Relaxed structures: BaCu2In

Films of BaCu2In with (10-10) faces were cut to different thicknesses. Each has the bulk's composition, and bare surfaces. Indices refer to the conventional cell of the ordered crystal (P63/mmc). The in-plane lattice was held at the bulk's, and all atoms relaxed.

BaCu2In (P63/mmc), relaxed in PBEsol (Quantum ESPRESSO):
{"group": "P6_3/mmc", "cell": {"a": 4.478, "c": 11.103}, "sites": [["Ba", "2c", "1/3", "2/3", 0.25], ["Cu", "4f", "1/3", "2/3", 0.5308], ["In", "2a", 0, 0, 0]]}

BaCu2In (P63/mmc), relaxed in LDA (SIESTA):
{"group": "P6_3/mmc", "cell": {"a": 4.452, "c": 10.947}, "sites": [["Ba", "2c", "1/3", "2/3", 0.25], ["Cu", "4f", "1/3", "2/3", 0.5333], ["In", "2a", 0, 0, 0]]}

The (10-10) surface of BaCu2In (P63/mmc), 3.9 Å film, relaxed in r2SCAN (VASP):
8
Lattice="4.5227 0 0 0 11.3839 0 0 0 15.5952" pbc="T T F"
Cu 0 6.015 6.631
Cu 0 11.061 6.631
Ba 0 2.846 6.98
In 2.261 0 7.798
In 2.261 5.692 7.798
Ba 0 8.538 8.615
Cu 0 0.323 8.964
Cu 0 5.369 8.964

The (10-10) surface of BaCu2In (P63/mmc), 3.9 Å film, relaxed in PBEsol (Quantum ESPRESSO):
8
Lattice="4.4783 0 0 0 11.1008 0 0 0 15.5952" pbc="T T F"
Cu 0 5.922 6.639
Cu 0 10.729 6.639
Ba 0 2.775 6.884
In 2.239 0 7.798
In 2.239 5.55 7.798
Ba 0 8.326 8.712
Cu 0 0.372 8.956
Cu 0 5.179 8.956

The (10-10) surface of BaCu2In (P63/mmc), 3.9 Å film, relaxed in LDA (SIESTA):
8
Lattice="4.4523 0 0 0 10.9474 0 0 0 15.5952" pbc="T T F"
Cu 0 5.846 6.633
Cu 0 10.575 6.633
Ba 0 2.737 6.934
In 2.226 0 7.798
In 2.226 5.474 7.798
Ba 0 8.211 8.662
Cu 0 0.372 8.962
Cu 0 5.102 8.962

The (10-10) surface of BaCu2In (P63/mmc), 7.8 Å film, relaxed in r2SCAN (VASP):
16
Lattice="4.5227 0 0 0 11.3839 0 0 0 19.488" pbc="T T F"
Ba 0 2.846 6.36
Cu 0 5.946 6.799
Cu 0 11.13 6.799
In 2.261 0.453 7.721
In 2.261 5.239 7.721
Ba 0 8.538 8.849
Cu 0 0.311 9.232
Cu 0 5.381 9.232
Cu 2.261 6.002 10.256
Cu 2.261 11.073 10.256
Ba 2.261 2.846 10.639
In 0 6.145 11.767
In 0 10.931 11.767
Cu 2.261 0.254 12.689
Cu 2.261 5.438 12.689
Ba 2.261 8.538 13.128

The (10-10) surface of BaCu2In (P63/mmc), 7.8 Å film, relaxed in PBEsol (Quantum ESPRESSO):
16
Lattice="4.4783 0 0 0 11.1008 0 0 0 19.488" pbc="T T F"
Ba 0 2.775 6.422
Cu 0 5.825 6.8
Cu 0 10.826 6.8
In 2.239 0.425 7.734
In 2.239 5.125 7.734
Ba 0 8.326 8.876
Cu 0 0.34 9.231
Cu 0 5.21 9.231
Cu 2.239 5.891 10.257
Cu 2.239 10.761 10.257
Ba 2.239 2.775 10.612
In 0 5.976 11.754
In 0 10.676 11.754
Cu 2.239 0.275 12.688
Cu 2.239 5.276 12.688
Ba 2.239 8.326 13.066

The (10-10) surface of BaCu2In (P63/mmc), 7.8 Å film, relaxed in LDA (SIESTA):
16
Lattice="4.4523 0 0 0 10.9474 0 0 0 19.488" pbc="T T F"
Ba 0 2.737 6.551
Cu 0 5.819 6.833
Cu 0 10.602 6.833
In 2.226 0.394 7.733
In 2.226 5.079 7.733
Ba 0 8.211 8.943
Cu 0 0.367 9.229
Cu 0 5.107 9.229
Cu 2.226 5.84 10.259
Cu 2.226 10.581 10.259
Ba 2.226 2.737 10.545
In 0 5.868 11.755
In 0 10.553 11.755
Cu 2.226 0.346 12.655
Cu 2.226 5.128 12.655
Ba 2.226 8.211 12.937

The (10-10) surface of BaCu2In (P63/mmc), 11.7 Å film, relaxed in r2SCAN (VASP):
24
Lattice="4.5227 0 0 0 11.3839 0 0 0 23.3808" pbc="T T F"
Ba 0 2.846 6.421
Cu 0 6.018 6.78
Cu 0 11.058 6.78
In 2.261 0.358 7.735
In 2.261 5.334 7.735
Ba 0 8.538 8.883
Cu 0 0.334 9.143
Cu 0 5.358 9.143
Cu 2.261 6.019 10.323
Cu 2.261 11.056 10.323
Ba 2.261 2.846 10.496
In 0 0 11.69
In 0 5.692 11.69
Ba 2.261 8.538 12.885
Cu 2.261 0.327 13.057
Cu 2.261 5.365 13.057
Cu 0 6.026 14.238
Cu 0 11.05 14.238
Ba 0 2.846 14.497
In 2.261 6.05 15.646
In 2.261 11.026 15.646
Cu 0 0.326 16.601
Cu 0 5.366 16.601
Ba 0 8.538 16.96

The (10-10) surface of BaCu2In (P63/mmc), 11.7 Å film, relaxed in PBEsol (Quantum ESPRESSO):
24
Lattice="4.4783 0 0 0 11.1008 0 0 0 23.3808" pbc="T T F"
Ba 0 2.775 6.453
Cu 0 5.898 6.792
Cu 0 10.753 6.792
In 2.239 0.355 7.751
In 2.239 5.195 7.751
Ba 0 8.326 8.947
Cu 0 0.365 9.154
Cu 0 5.185 9.154
Cu 2.239 5.884 10.331
Cu 2.239 10.768 10.331
Ba 2.239 2.775 10.505
In 0 0 11.69
In 0 5.55 11.69
Ba 2.239 8.326 12.876
Cu 2.239 0.333 13.05
Cu 2.239 5.217 13.05
Cu 0 5.915 14.226
Cu 0 10.736 14.226
Ba 0 2.775 14.433
In 2.239 5.906 15.63
In 2.239 10.746 15.63
Cu 0 0.348 16.589
Cu 0 5.202 16.589
Ba 0 8.326 16.927

The (10-10) surface of BaCu2In (P63/mmc), 11.7 Å film, relaxed in LDA (SIESTA):
24
Lattice="4.4523 0 0 0 10.9474 0 0 0 23.3808" pbc="T T F"
Ba 0 2.737 6.615
Cu 0 5.898 6.848
Cu 0 10.523 6.848
In 2.226 0.313 7.769
In 2.226 5.16 7.769
Ba 0 8.211 9.046
Cu 0 0.386 9.166
Cu 0 5.088 9.166
Cu 2.226 5.836 10.351
Cu 2.226 10.585 10.351
Ba 2.226 2.737 10.496
In 0 0 11.69
In 0 5.474 11.69
Ba 2.226 8.211 12.884
Cu 2.226 0.362 13.029
Cu 2.226 5.112 13.029
Cu 0 5.86 14.214
Cu 0 10.561 14.214
Ba 0 2.737 14.335
In 2.226 5.787 15.611
In 2.226 10.634 15.611
Cu 0 0.424 16.533
Cu 0 5.049 16.533
Ba 0 8.211 16.766
